MoNiGe (Imma)

This crystal was built from MoNiGa (Imma) by replacing Ga by Ge.

Method
We optimised the atoms and lattice with plane-wave r2SCAN, keeping the symmetry. For comparison we relaxed it with PBEsol.

Computing times, on virtual CPUs of a shared AMD EPYC server
Method | k-points | One run
r2SCAN | 10×10×10 | 83 s on 1 CPU
PBEsol | 10×10×10 | 63 s on 1 CPU
HSE06 | 8×8×8 | 82 s on 6 CPUs
One run is the wall time to compute the 6-atom cell from scratch, at fixed geometry with those k-points, plus any analysis of its bands, orbitals and charges, which differs between methods.

A machine-learned potential finds that this structure, once disturbed, distorts and gains at least 5 meV per atom. The properties listed below are for a state with no moment on Ni. The plasma energy is the unscreened one, from the bands' slopes on the Fermi surface, which was sampled on a fine grid of its own, and not on the k-mesh. It is not the plasmon's energy, which is shifted by transitions between bands. Among metals that have been measured, Drude fits to optical data mostly come within 10% of such values for simple and noble metals. They are up to about 40% lower for transition metals and their compounds, and lower still for strongly correlated ones. The mean over directions is a root mean square. The product ρλ of resistivity and mean free path follows from the Fermi surface alone, which was sampled on a fine grid of its own, and not on the k-mesh. It assumes one mean free path λ for all electrons, and gives neither ρ nor λ by itself. The smaller it is, the less resistivity a thin film's or wire's surfaces add. As a guide to real films it is rough: among metals that have been measured, fits to resistivity against thickness match it for some, and are larger for most, at times tenfold. The mean over directions is a harmonic one.

Structure
data_MoNiGe
_symmetry_space_group_name_H-M 'Imma'
_symmetry_Int_Tables_number 74
_cell_length_a 4.734
_cell_length_b 4.988
_cell_length_c 6.602
_cell_angle_alpha 90
_cell_angle_beta 90
_cell_angle_gamma 90
loop_
_atom_site_label
_atom_site_fract_x
_atom_site_fract_y
_atom_site_fract_z
Ni1 0.25 0.25 0.75
Ge1 0 0 0
Mo1 0 0.25 0.3699

Properties
Property | Method and value
Formation energy (eV/atom) | r2SCAN gives −0.127, PBEsol gives −0.205
Volume per atom (Å³) | r2SCAN gives 12.99, PBEsol gives 12.86
Drude plasma energy (mean over directions), in eV | r2SCAN gives 2.92, PBEsol gives 2.92
Resistivity times mean free path, ρλ (mean over directions), in 10⁻¹⁶ Ω m² | r2SCAN gives 18.1, PBEsol gives 17.4

It has no band gap in r2SCAN, and the states at the Fermi level are mainly Mo d and Ni d. It has none in HSE06 either.

Stability
At 0 K, PBEsol finds no imaginary vibration at the zone centre.